Relaxed structures: LaLuO3

Biaxial strain was applied to LaLuO3 in the (100) plane. Positive strain is tensile. Indices refer to the conventional cell of the ordered crystal (Pnma). The atoms and the rest of the lattice relaxed, so that the only stress is the imposed one.

LaLuO3 (Pnma), -1.2% biaxial strain in the (100) plane, relaxed in r2SCAN (VASP):
{"group": "Pnma", "cell": {"a": 6.079, "b": 8.286, "c": 5.756}, "sites": [["La", "4c", 0.0533, 0.25, 0.9852], ["Lu", "4b", 0, 0, 0.5], ["O", "4c", 0.0526, 0.75, 0.6222], ["O", "8d", 0.1947, 0.5633, 0.1911]]}

LaLuO3 (Pnma), -1.2% biaxial strain in the (100) plane, relaxed in PBEsol (VASP):
{"group": "Pnma", "cell": {"a": 6.047, "b": 8.227, "c": 5.714}, "sites": [["La", "4c", 0.0548, 0.25, 0.9841], ["Lu", "4b", 0, 0, 0.5], ["O", "4c", 0.0539, 0.75, 0.6239], ["O", "8d", 0.1954, 0.5644, 0.1917]]}

LaLuO3 (Pnma), -2.4% biaxial strain in the (100) plane, relaxed in r2SCAN (VASP):
{"group": "Pnma", "cell": {"a": 6.141, "b": 8.186, "c": 5.686}, "sites": [["La", "4c", 0.0576, 0.25, 0.9846], ["Lu", "4b", 0, 0, 0.5], ["O", "4c", 0.0537, 0.75, 0.6231], ["O", "8d", 0.1939, 0.5623, 0.1882]]}

LaLuO3 (Pnma), -2.4% biaxial strain in the (100) plane, relaxed in PBEsol (VASP):
{"group": "Pnma", "cell": {"a": 6.099, "b": 8.127, "c": 5.645}, "sites": [["La", "4c", 0.0588, 0.25, 0.9837], ["Lu", "4b", 0, 0, 0.5], ["O", "4c", 0.0548, 0.75, 0.6245], ["O", "8d", 0.1942, 0.5632, 0.1886]]}

LaLuO3 (Pnma), -3.6% biaxial strain in the (100) plane, relaxed in r2SCAN (VASP):
{"group": "Pnma", "cell": {"a": 6.211, "b": 8.085, "c": 5.616}, "sites": [["La", "4c", 0.062, 0.25, 0.9836], ["Lu", "4b", 0, 0, 0.5], ["O", "4c", 0.055, 0.75, 0.6243], ["O", "8d", 0.1931, 0.5613, 0.1851]]}

LaLuO3 (Pnma), -3.6% biaxial strain in the (100) plane, relaxed in PBEsol (VASP):
{"group": "Pnma", "cell": {"a": 6.168, "b": 8.027, "c": 5.575}, "sites": [["La", "4c", 0.0632, 0.25, 0.9829], ["Lu", "4b", 0, 0, 0.5], ["O", "4c", 0.0561, 0.75, 0.6257], ["O", "8d", 0.1931, 0.5619, 0.1852]]}

LaLuO3 (Pnma), -3.6% biaxial strain in the (100) plane, other dimensions held, relaxed in r2SCAN (VASP):
{"group": "Pnma", "cell": {"a": 6.015, "b": 8.085, "c": 5.616}, "sites": [["La", "4c", 0.0586, 0.25, 0.9842], ["Lu", "4b", 0, 0, 0.5], ["O", "4c", 0.0514, 0.75, 0.6223], ["O", "8d", 0.1935, 0.5618, 0.1874]]}

LaLuO3 (Pnma), -3.6% biaxial strain in the (100) plane, other dimensions held, relaxed in PBEsol (VASP):
{"group": "Pnma", "cell": {"a": 5.98, "b": 8.027, "c": 5.575}, "sites": [["La", "4c", 0.0595, 0.25, 0.9835], ["Lu", "4b", 0, 0, 0.5], ["O", "4c", 0.0525, 0.75, 0.6236], ["O", "8d", 0.1938, 0.5625, 0.1877]]}
